Relaxed structures: Ti4ZnPbC2

In Ti4ZnPbC2, every Ti atom was replaced by V, Zr, Nb or Hf. Each began in the structure of Ti4ZnPbC2, and the atoms and the lattice relaxed within its symmetry.

V4ZnPbC2 (P-6m2), held on the lattice of Ti4ZnPbC2, relaxed in PBE (GPAW):
{"group": "P-6m2", "cell": {"a": 3.146, "c": 13.828}, "sites": [["C", "2i", "2/3", "1/3", 0.2587], ["Pb", "1c", "1/3", "2/3", 0], ["V", "2g", 0, 0, 0.1875], ["V", "2h", "1/3", "2/3", 0.3304], ["Zn", "1b", 0, 0, 0.5]]}
